Relaxed structures: TaNbO4

In TaNbO4, every Nb atom was replaced by V, Ru, W or Ir. Each began in the structure of TaNbO4, and the atoms and the lattice relaxed within its symmetry.

TaVO4 (Pmn21), spin-polarized, relaxed in PBEsol:
{"group": "Pmn2_1", "cell": {"a": 3.007, "b": 9.349, "c": 4.666}, "sites": [["O", "2a", 0, 0.2753, 0.7051], ["O", "2a", 0, 0.4741, 0.3063], ["O", "2a", 0, 0.7789, 0.6991], ["O", "2a", 0, 0.9757, 0.3034], ["Ta", "2a", 0, 0.64, 0.9866], ["V", "2a", 0, 0.1061, 0.9996]]}

TaWO4 (Pmn21), relaxed in PBEsol:
{"group": "Pmn2_1", "cell": {"a": 2.762, "b": 9.913, "c": 4.953}, "sites": [["O", "2a", 0, 0.2642, 0.7177], ["O", "2a", 0, 0.483, 0.2856], ["O", "2a", 0, 0.7693, 0.7139], ["O", "2a", 0, 0.9828, 0.2806], ["Ta", "2a", 0, 0.6265, 0.0005], ["W", "2a", 0, 0.1229, 0.0017]]}

TaVO4 (Pmn21), held on the lattice of TaNbO4, spin-polarized, relaxed in PBEsol:
{"group": "Pmn2_1", "cell": {"a": 2.874, "b": 9.889, "c": 4.932}, "sites": [["O", "2a", 0, 0.2786, 0.6933], ["O", "2a", 0, 0.4719, 0.2975], ["O", "2a", 0, 0.7791, 0.7035], ["O", "2a", 0, 0.9784, 0.3157], ["Ta", "2a", 0, 0.641, 0.9711], ["V", "2a", 0, 0.1033, 0.019]]}
